Relaxed structures: CaPtAl4

Films of CaPtAl4 with (110) faces were cut to different thicknesses. Each has the bulk's composition, and bare surfaces. Indices refer to the conventional cell of the ordered crystal (Cmcm). The in-plane lattice was held at the bulk's, and all atoms relaxed.

CaPtAl4 (Cmcm), relaxed in PBEsol:
{"group": "Cmcm", "cell": {"a": 4.191, "b": 15.675, "c": 6.749}, "sites": [["Al", "4a", 0, 0, 0], ["Al", "4c", 0, 0.4324, 0.25], ["Al", "8f", 0, 0.1841, 0.5515], ["Ca", "4c", 0, 0.3768, 0.75], ["Pt", "4c", 0, 0.2767, 0.25]]}

CaPtAl4 (Cmcm), relaxed in r2SCAN+SOC:
{"group": "Cmcm", "cell": {"a": 4.197, "b": 15.737, "c": 6.791}, "sites": [["Al", "4a", 0, 0, 0], ["Al", "4c", 0, 0.4309, 0.25], ["Al", "8f", 0, 0.1854, 0.5526], ["Ca", "4c", 0, 0.3774, 0.75], ["Pt", "4c", 0, 0.2762, 0.25]]}

The (110) surface of CaPtAl4 (Cmcm), 4.0 Å film, relaxed in r2SCAN:
12
Lattice="6.7888 0 0 0 8.1467 0 0 0 16.4986" pbc="T T F"
Ca 5.092 1.396 6.752
Al 1.697 0.455 6.993
Pt 1.697 2.911 7.21
Al 3.741 4.265 7.373
Al 6.442 4.265 7.373
Al 0 7.06 8.249
Al 3.394 7.06 8.249
Al 0.347 1.707 9.126
Al 3.047 1.707 9.126
Pt 5.092 3.062 9.289
Al 5.092 5.517 9.505
Ca 1.697 4.576 9.747

The (110) surface of CaPtAl4 (Cmcm), 4.0 Å film, relaxed in PBEsol:
12
Lattice="6.7486 0 0 0 8.1127 0 0 0 16.4986" pbc="T T F"
Ca 5.061 1.408 6.776
Al 1.687 0.448 6.949
Pt 1.687 2.891 7.228
Al 3.709 4.278 7.362
Al 6.414 4.278 7.362
Al 0 7.03 8.249
Al 3.374 7.03 8.249
Al 0.335 1.67 9.137
Al 3.039 1.67 9.137
Pt 5.061 3.057 9.27
Al 5.061 5.5 9.55
Ca 1.687 4.539 9.723

The (110) surface of CaPtAl4 (Cmcm), 4.0 Å film, relaxed in r2SCAN+SOC:
12
Lattice="6.7905 0 0 0 8.1432 0 0 0 16.4986" pbc="T T F"
Ca 5.093 1.392 6.745
Al 1.698 0.455 6.992
Pt 1.698 2.906 7.205
Al 3.742 4.25 7.383
Al 6.444 4.25 7.383
Al 0 7.057 8.249
Al 3.395 7.057 8.249
Al 0.347 1.72 9.116
Al 3.048 1.72 9.116
Pt 5.093 3.064 9.293
Al 5.093 5.515 9.506
Ca 1.698 4.578 9.754

The (110) surface of CaPtAl4 (Cmcm), 8.1 Å film, relaxed in r2SCAN:
24
Lattice="6.7888 0 0 0 8.1467 0 0 0 20.5463" pbc="T T F"
Ca 5.092 1.294 6.735
Al 1.697 0.555 6.79
Pt 1.697 2.944 7.243
Al 3.716 4.374 7.447
Al 6.467 4.374 7.447
Al 0.222 7.049 8.365
Al 3.172 7.049 8.365
Al 0.366 1.719 9.032
Al 3.028 1.719 9.032
Pt 5.092 3.071 9.306
Ca 1.697 4.636 9.791
Al 5.092 5.481 9.808
Al 1.697 7.551 10.738
Ca 5.092 0.25 10.756
Pt 1.697 1.814 11.24
Al 3.761 3.166 11.515
Al 6.423 3.166 11.515
Al 3.617 5.984 12.181
Al 6.567 5.984 12.181
Al 0.322 0.512 13.099
Al 3.073 0.512 13.099
Pt 5.092 1.942 13.303
Ca 1.697 3.591 13.811
Al 5.092 4.33 13.756

The (110) surface of CaPtAl4 (Cmcm), 8.1 Å film, relaxed in PBEsol:
24
Lattice="6.7486 0 0 0 8.1127 0 0 0 20.5463" pbc="T T F"
Ca 5.061 1.313 6.742
Al 1.687 0.491 6.809
Pt 1.687 2.886 7.251
Al 3.684 4.345 7.461
Al 6.439 4.345 7.461
Al 0.084 6.997 8.325
Al 3.29 6.997 8.325
Al 0.353 1.689 9.039
Al 3.022 1.689 9.039
Pt 5.061 3.06 9.307
Ca 1.687 4.631 9.769
Al 5.061 5.431 9.944
Al 1.687 7.546 10.602
Ca 5.061 0.235 10.777
Pt 1.687 1.806 11.239
Al 3.727 3.176 11.507
Al 6.396 3.176 11.507
Al 3.459 5.981 12.222
Al 6.664 5.981 12.222
Al 0.309 0.52 13.086
Al 3.065 0.52 13.086
Pt 5.061 1.979 13.295
Al 5.061 4.374 13.737
Ca 1.687 3.552 13.804

The (110) surface of CaPtAl4 (Cmcm), 8.1 Å film, relaxed in r2SCAN+SOC:
24
Lattice="6.7905 0 0 0 8.1432 0 0 0 20.5463" pbc="T T F"
Ca 5.093 1.307 6.735
Al 1.698 0.552 6.792
Pt 1.698 2.935 7.24
Al 3.715 4.362 7.454
Al 6.471 4.362 7.454
Al 0.217 7.039 8.356
Al 3.178 7.039 8.356
Al 0.367 1.728 9.03
Al 3.029 1.728 9.03
Pt 5.093 3.074 9.313
Ca 1.698 4.632 9.796
Al 5.093 5.478 9.819
Al 1.698 7.549 10.728
Ca 5.093 0.251 10.751
Pt 1.698 1.809 11.233
Al 3.762 3.155 11.517
Al 6.424 3.155 11.517
Al 3.613 5.988 12.191
Al 6.573 5.988 12.191
Al 0.32 0.522 13.092
Al 3.076 0.522 13.092
Pt 5.093 1.949 13.307
Ca 1.698 3.576 13.812
Al 5.093 4.332 13.754

The (110) surface of CaPtAl4 (Cmcm), 12.1 Å film, relaxed in r2SCAN:
36
Lattice="6.7888 0 0 0 8.1467 0 0 0 24.594" pbc="T T F"
Ca 5.092 1.375 6.685
Al 1.697 0.301 7.064
Pt 1.697 2.78 7.205
Al 3.729 4.249 7.4
Al 6.454 4.249 7.4
Al 3.626 6.898 8.212
Al 6.557 6.898 8.212
Al 0.352 1.752 9.037
Al 3.042 1.752 9.037
Pt 5.092 3.048 9.364
Ca 1.697 4.664 9.737
Al 5.092 5.386 10.037
Al 1.697 7.611 10.359
Ca 5.092 0.19 10.794
Pt 1.697 1.776 11.2
Al 3.75 3.166 11.548
Al 6.434 3.166 11.548
Al 0 5.973 12.297
Al 3.394 5.973 12.297
Al 0.355 0.632 13.046
Al 3.039 0.632 13.046
Pt 5.092 2.022 13.394
Ca 1.697 3.609 13.8
Al 5.092 4.334 14.235
Al 1.697 6.559 14.557
Ca 5.092 7.281 14.857
Pt 1.697 0.75 15.23
Al 3.747 2.047 15.557
Al 6.437 2.047 15.557
Al 0.232 5.047 16.382
Al 3.163 5.047 16.382
Al 0.334 7.696 17.194
Al 3.06 7.696 17.194
Pt 5.092 1.019 17.389
Al 5.092 3.497 17.53
Ca 1.697 2.423 17.909

The (110) surface of CaPtAl4 (Cmcm), 12.1 Å film, relaxed in PBEsol:
36
Lattice="6.7486 0 0 0 8.1127 0 0 0 24.594" pbc="T T F"
Ca 5.061 1.384 6.71
Al 1.687 0.342 6.967
Pt 1.687 2.792 7.213
Al 3.696 4.27 7.415
Al 6.427 4.27 7.415
Al 3.564 6.917 8.24
Al 6.559 6.917 8.24
Al 0.339 1.717 9.034
Al 3.035 1.717 9.034
Pt 5.061 3.068 9.359
Ca 1.687 4.628 9.744
Al 5.061 5.404 10.045
Al 1.687 7.542 10.421
Ca 5.061 0.208 10.802
Pt 1.687 1.761 11.197
Al 3.723 3.166 11.549
Al 6.4 3.166 11.549
Al 0 5.948 12.297
Al 3.374 5.948 12.297
Al 0.348 0.616 13.045
Al 3.026 0.616 13.045
Pt 5.061 2.022 13.397
Ca 1.687 3.575 13.792
Al 5.061 4.353 14.173
Al 1.687 6.491 14.549
Ca 5.061 7.267 14.85
Pt 1.687 0.715 15.235
Al 3.714 2.065 15.56
Al 6.409 2.065 15.56
Al 0.19 4.978 16.354
Al 3.185 4.978 16.354
Al 0.321 7.625 17.179
Al 3.053 7.625 17.179
Pt 5.061 0.991 17.381
Al 5.061 3.441 17.627
Ca 1.687 2.399 17.884

The (110) surface of CaPtAl4 (Cmcm), 12.1 Å film, relaxed in r2SCAN+SOC:
36
Lattice="6.7905 0 0 0 8.1432 0 0 0 24.594" pbc="T T F"
Ca 5.093 1.374 6.689
Al 1.698 0.308 7.058
Pt 1.698 2.778 7.205
Al 3.726 4.241 7.411
Al 6.46 4.241 7.411
Al 3.626 6.9 8.212
Al 6.56 6.9 8.212
Al 0.353 1.759 9.039
Al 3.042 1.759 9.039
Pt 5.093 3.052 9.365
Ca 1.698 4.661 9.744
Al 5.093 5.386 10.041
Al 1.698 7.609 10.358
Ca 5.093 0.193 10.793
Pt 1.698 1.773 11.2
Al 3.751 3.159 11.547
Al 6.435 3.159 11.547
Al 0 5.97 12.297
Al 3.395 5.97 12.297
Al 0.356 0.637 13.047
Al 3.04 0.637 13.047
Pt 5.093 2.024 13.394
Ca 1.698 3.603 13.801
Al 5.093 4.331 14.236
Al 1.698 6.554 14.553
Ca 5.093 7.279 14.85
Pt 1.698 0.744 15.229
Al 3.748 2.038 15.555
Al 6.437 2.038 15.555
Al 0.231 5.04 16.382
Al 3.165 5.04 16.382
Al 0.331 7.699 17.183
Al 3.065 7.699 17.183
Pt 5.093 1.019 17.389
Al 5.093 3.489 17.536
Ca 1.698 2.423 17.905
